Relaxed structures: NiSi

Films of NiSi with (001) faces were cut to different thicknesses. Each has the bulk's composition, and bare surfaces. The in-plane lattice was held at the bulk's, and all atoms relaxed.

The (001) surface of NiSi (P213), 11.3 Å film, relaxed in PBE (VASP):
20
Lattice="4.5184 0 0 0 4.5184 0 0 0 22.9525" pbc="T T F"
Si 3.717 2.942 6.488
Ni 2.838 0.636 6.724
Si 0.578 0.642 7.078
Ni 1.518 2.888 7.457
Si 2.997 1.609 8.774
Ni 3.884 3.869 8.818
Si 1.579 3.85 9.601
Ni 0.698 1.602 9.735
Ni 2.932 0.692 10.99
Si 3.819 2.969 11.04
Si 0.699 0.71 11.913
Ni 1.587 2.951 11.963
Ni 3.82 3.861 13.218
Si 2.939 1.59 13.351
Ni 0.635 1.61 14.134
Si 1.521 3.868 14.178
Ni 3 0.628 15.495
Si 3.941 2.901 15.875
Ni 1.681 2.895 16.229
Si 0.801 0.683 16.464
